Relaxed structures: Au2WS4

The W and Au atoms of Au2WS4 were arranged in different patterns on the sites that they share. All patterns used one cell of 14 atoms with 6 of these sites, and the atoms and the lattice relaxed.

Au2WS4 (P-42m), relaxed in rev-vdW-DF2 (VASP):
{"group": "P-42m", "cell": {"a": 5.729, "c": 5.248}, "sites": [["Au", "2e", 0, 0.5, 0], ["S", "4n", 0.2189, 0.2189, 0.2716], ["W", "1a", 0, 0, 0]]}

Au2WS4 (P222), relaxed in rev-vdW-DF2 (VASP):
{"group": "P222", "cell": {"a": 5.181, "b": 5.525, "c": 5.741}, "sites": [["Au", "1a", 0, 0, 0], ["Au", "1c", 0, 0.5, 0], ["S", "4u", 0.2652, 0.243, 0.7024], ["W", "1d", 0, 0, 0.5]]}
